Relaxed structures: ScBr3

In ScBr3, a fraction x of the Br atoms was replaced by Cl. Every composition used one cell of 8 atoms with 6 of these sites, and the atoms and the lattice relaxed.

ScBr3 (R-3), relaxed in SCAN+rVV10 (VASP):
{"group": "R-3", "cell": {"a": 6.653, "c": 18.684}, "sites": [["Br", "18f", 0.0004, 0.35, 0.5814], ["Sc", "6c", 0, 0, 0.1674]]}

ScBr3 (R-3), relaxed in LDA (CP2K):
{"group": "R-3", "cell": {"a": 6.52, "c": 18.152}, "sites": [["Br", "18f", 0.0006, 0.6526, 0.4171], ["Sc", "6c", 0, 0, 0.1664]]}

ScBr2Cl (P1), relaxed in rVV10 (our DFT code):
8
Lattice="3.2596 1.9353 6.1309 -3.2882 1.9389 6.1451 -0.0112 -3.807 6.1173" pbc="T T T"
Sc -0.01 0.055 3.057
Br 1.088 2.039 7.631
Br -2.272 0.06 7.669
Cl 1.161 -2.016 7.792
Cl -1.192 -2.021 10.576
Br 2.256 0.053 10.735
Br -1.155 2.032 10.78
Sc -0.036 0.067 15.332

ScBr2Cl (P1), relaxed in HSE06+D3 (VASP):
8
Lattice="3.2759 1.939 6.416 -3.2969 1.941 6.4271 -0.0088 -3.8289 6.4051" pbc="T T T"
Sc -0.007 0.047 3.204
Br -2.34 0.049 8.104
Br 1.133 2.09 8.064
Cl 1.19 -2.076 8.244
Cl -1.215 -2.079 10.987
Br 2.323 0.042 11.15
Br -1.177 2.083 11.198
Sc -0.026 0.048 16.042

ScBrCl2 (P1), relaxed in r2SCAN+D3(BJ) (our DFT code):
8
Lattice="3.2039 1.9483 6.0816 -3.2977 1.9365 6.136 -0.0571 -3.6117 6.0236" pbc="T T T"
Sc -0.026 0.058 3.037
Br 1.042 2.11 7.572
Cl 1.083 -1.819 7.706
Cl -2.412 0.17 7.74
Cl -1.25 -1.873 10.482
Cl 2.275 0.147 10.509
Br -1.185 2.037 10.714
Sc -0.129 0.262 15.205

ScBrCl2 (P1), relaxed in rVV10 (our DFT code):
8
Lattice="3.2216 1.9576 6.0121 -3.3094 1.9414 6.0639 -0.0579 -3.6267 5.9542" pbc="T T T"
Sc -0.026 0.06 3
Br 1.041 2.105 7.449
Cl 1.081 -1.812 7.59
Cl -2.404 0.168 7.621
Cl -1.25 -1.87 10.392
Cl 2.276 0.152 10.42
Br -1.174 2.022 10.618
Sc -0.126 0.264 15.03

ScBrCl2 (P1), relaxed in SCAN+rVV10 (VASP):
8
Lattice="3.19 1.953 6.0399 -3.2977 1.9378 6.1026 -0.0669 -3.5981 5.9805" pbc="T T T"
Sc -0.033 0.066 3.023
Br 1.027 2.112 7.511
Cl 1.059 -1.798 7.639
Cl -2.401 0.181 7.693
Cl -1.26 -1.859 10.43
Cl 2.247 0.155 10.441
Br -1.186 2.036 10.656
Sc -0.15 0.278 15.1

ScBrCl2 (P1), relaxed in HSE06+D3 (VASP):
8
Lattice="3.2209 1.981 6.2817 -3.3321 1.9716 6.3461 -0.0638 -3.6224 6.2092" pbc="T T T"
Sc -0.03 0.063 3.137
Br 1.056 2.189 7.867
Cl 1.095 -1.831 7.997
Cl -2.476 0.204 8.041
Cl -1.283 -1.891 10.77
Cl 2.311 0.166 10.802
Br -1.224 2.111 11.033
Sc -0.149 0.309 15.7

ScBrCl2 (P1), relaxed in LDA (CP2K):
8
Lattice="3.1326 1.8986 5.8421 -3.2154 1.8826 5.8912 -0.0553 -3.5244 5.7876" pbc="T T T"
Sc -0.025 0.058 2.915
Br 1.011 2.031 7.229
Cl 1.049 -1.755 7.36
Cl -2.327 0.158 7.391
Cl -1.21 -1.812 10.116
Cl 2.207 0.144 10.143
Br -1.135 1.95 10.324
Sc -0.121 0.253 14.606

Sc2BrCl5 (P1), relaxed in rVV10 (our DFT code):
8
Lattice="3.188 1.8208 5.897 -3.2042 1.8329 5.9019 0.0023 -3.7889 5.941" pbc="T T T"
Sc -0.02 -0.012 2.971
Br -2.184 -0.078 7.327
Cl 1.118 -2.077 7.48
Cl 1.1 1.913 7.456
Cl -1.147 -2.063 10.326
Cl 2.28 -0.066 10.283
Cl -1.178 1.968 10.312
Sc -0.025 -0.127 14.804

Sc2BrCl5 (P1), relaxed in HSE06+D3 (VASP):
8
Lattice="3.2058 1.8183 6.1553 -3.2107 1.8252 6.1558 0.0034 -3.8095 6.2084" pbc="T T T"
Sc -0.014 -0.015 3.103
Br -2.244 -0.097 7.716
Cl 1.147 -2.133 7.892
Cl 1.137 1.937 7.857
Cl -1.172 -2.122 10.712
Cl 2.342 -0.075 10.664
Cl -1.189 1.994 10.682
Sc -0.013 -0.152 15.453

ScCl3 (R-3), relaxed in r2SCAN+D3(BJ) (our DFT code):
{"group": "R-3", "cell": {"a": 6.355, "c": 17.656}, "sites": [["Cl", "18f", 0.0004, 0.357, 0.42], ["Sc", "6c", 0, 0, 0.1666]]}

ScCl3 (R-3), relaxed in SCAN+rVV10 (VASP):
{"group": "R-3", "cell": {"a": 6.343, "c": 17.469}, "sites": [["Cl", "18f", 0.0015, 0.3564, 0.4191], ["Sc", "6c", 0, 0, 0.1656]]}

ScCl3 (R-3), relaxed in HSE06+D3 (VASP):
{"group": "R-3", "cell": {"a": 6.405, "c": 18.215}, "sites": [["Cl", "18f", 0.0003, 0.3618, 0.4224], ["Sc", "6c", 0, 0, 0.1666]]}
